Relaxed structures: ZrZn3

One point defect at a time was put into ZrZn3: Zn vacancy; Zr vacancy; Zn-on-Zr antisite. The perfect cell has 24 atoms. Its lattice was held, and the atoms relaxed.

A neutral Zn vacancy in ZrZn3 (P63/mmc), 24-atom cell, relaxed in r2SCAN:
23
Lattice="5.8566 0 4.3114 -2.9283 5.0719 4.3114 -2.9283 -5.0719 4.3114" pbc="T T T"
Zn 1.573 -0.743 3.25
Zr 0.015 1.707 3.231
Zn -1.52 -0.796 3.262
Zn -1.354 -4.292 5.385
Zr 0.011 -1.725 5.439
Zn -2.928 -1.585 5.389
Zn 2.933 -1.574 5.391
Zn -1.543 0.789 5.386
Zn 1.564 0.769 5.393
Zn 4.282 0.78 5.393
Zr -2.928 3.387 5.389
Zn -0.005 3.498 5.388
Zr 2.913 -3.365 7.548
Zn -4.336 -0.796 7.516
Zn -1.562 -0.789 7.534
Zn -2.929 1.576 7.55
Zn 2.929 1.576 7.54
Zr 0 1.695 7.545
Zn 1.355 4.329 7.529
Zn 1.562 -0.789 7.556
Zr -0.011 -1.725 9.65
Zn -1.564 0.769 9.696
Zn 1.543 0.789 9.704

A neutral Zn vacancy in ZrZn3 (P63/mmc), 24-atom cell, relaxed in PBEsol:
23
Lattice="5.8107 0 4.2868 -2.9054 5.0322 4.2868 -2.9054 -5.0322 4.2868" pbc="T T T"
Zn -1.499 -0.795 3.247
Zn 1.555 -0.747 3.234
Zr 0.02 1.694 3.212
Zn -1.347 -4.257 5.355
Zr 0.012 -1.713 5.42
Zn -2.905 -1.578 5.359
Zn 2.912 -1.572 5.36
Zn -1.526 0.788 5.354
Zn 1.55 0.767 5.36
Zn 4.253 0.775 5.362
Zr -2.905 3.361 5.359
Zn -0.007 3.461 5.357
Zr 2.885 -3.338 7.506
Zn -4.312 -0.795 7.47
Zn -1.558 -0.778 7.491
Zn 1.558 -0.778 7.513
Zn -2.911 1.578 7.509
Zn 2.911 1.578 7.495
Zr 0 1.678 7.502
Zn 1.351 4.286 7.483
Zr -0.012 -1.713 9.583
Zn -1.55 0.767 9.644
Zn 1.526 0.788 9.65

A neutral Zn vacancy in ZrZn3 (P63/mmc), 24-atom cell, relaxed in r2SCAN+SOC:
23
Lattice="5.8549 0 4.3128 -2.9275 5.0705 4.3128 -2.9275 -5.0705 4.3128" pbc="T T T"
Zr 0.016 1.708 3.229
Zn -1.521 -0.795 3.263
Zn 1.574 -0.743 3.251
Zn -1.352 -4.293 5.385
Zr 0.011 -1.725 5.437
Zn -2.927 -1.58 5.391
Zn 2.932 -1.572 5.394
Zn -1.541 0.789 5.388
Zn 1.561 0.769 5.395
Zn 4.28 0.778 5.397
Zr -2.927 3.385 5.391
Zn -0.004 3.498 5.388
Zn -4.334 -0.795 7.519
Zn -1.557 -0.789 7.537
Zn 2.927 1.573 7.543
Zr 0 1.696 7.547
Zn 1.354 4.327 7.531
Zr 2.912 -3.363 7.553
Zn 1.557 -0.789 7.558
Zn -2.927 1.573 7.551
Zr -0.011 -1.725 9.657
Zn -1.561 0.769 9.7
Zn 1.541 0.789 9.707

A neutral Zr vacancy in ZrZn3 (P63/mmc), 24-atom cell, relaxed in r2SCAN:
{"group": "R32", "cell": {"a": 10.144, "c": 12.934}, "sites": [["Zn", "9d", 0, 0.2156, 0], ["Zn", "9e", 0, 0.4843, 0.5], ["Zn", "18f", 0.0062, 0.1549, 0.3339], ["Zn", "18f", 0.015, 0.5017, 0.1619], ["Zr", "6c", 0, 0, 0.1425], ["Zr", "9d", 0, 0.6793, 0]]}

A neutral Zr vacancy in ZrZn3 (P63/mmc), 24-atom cell, relaxed in PBEsol:
{"group": "R32", "cell": {"a": 10.064, "c": 12.86}, "sites": [["Zn", "9d", 0, 0.2146, 0], ["Zn", "9e", 0, 0.4852, 0.5], ["Zn", "18f", 0.0062, 0.1551, 0.3337], ["Zn", "18f", 0.0146, 0.502, 0.1621], ["Zr", "6c", 0, 0, 0.1426], ["Zr", "9d", 0, 0.679, 0]]}

A neutral Zr vacancy in ZrZn3 (P63/mmc), 24-atom cell, relaxed in r2SCAN+SOC:
{"group": "R32", "cell": {"a": 10.141, "c": 12.938}, "sites": [["Zn", "9d", 0, 0.4843, 0], ["Zn", "9e", 0, 0.2158, 0.5], ["Zn", "18f", 0.0061, 0.1549, 0.8339], ["Zn", "18f", 0.015, 0.5016, 0.6619], ["Zr", "6c", 0, 0, 0.3575], ["Zr", "9e", 0, 0.6794, 0.5]]}

A neutral Zn-on-Zr antisite in ZrZn3 (P63/mmc), 24-atom cell, relaxed in r2SCAN:
{"group": "R32", "cell": {"a": 10.144, "c": 12.934}, "sites": [["Zn", "3b", 0, 0, 0.5], ["Zn", "9d", 0, 0.2163, 0], ["Zn", "9e", 0, 0.4834, 0.5], ["Zn", "18f", 0.0073, 0.1579, 0.33], ["Zn", "18f", 0.0112, 0.4999, 0.1614], ["Zr", "6c", 0, 0, 0.1397], ["Zr", "9d", 0, 0.682, 0]]}

A neutral Zn-on-Zr antisite in ZrZn3 (P63/mmc), 24-atom cell, relaxed in PBEsol:
{"group": "R32", "cell": {"a": 10.064, "c": 12.86}, "sites": [["Zn", "3b", 0, 0, 0.5], ["Zn", "9d", 0, 0.2154, 0], ["Zn", "9e", 0, 0.4846, 0.5], ["Zn", "18f", 0.0073, 0.158, 0.3298], ["Zn", "18f", 0.0105, 0.5, 0.1616], ["Zr", "6c", 0, 0, 0.1397], ["Zr", "9d", 0, 0.6816, 0]]}

A neutral Zn-on-Zr antisite in ZrZn3 (P63/mmc), 24-atom cell, relaxed in r2SCAN+SOC:
{"group": "R32", "cell": {"a": 10.141, "c": 12.938}, "sites": [["Zn", "3a", 0, 0, 0], ["Zn", "9d", 0, 0.4836, 0], ["Zn", "9e", 0, 0.2165, 0.5], ["Zn", "18f", 0.0073, 0.1577, 0.83], ["Zn", "18f", 0.0111, 0.4997, 0.6614], ["Zr", "6c", 0, 0, 0.3604], ["Zr", "9e", 0, 0.6818, 0.5]]}
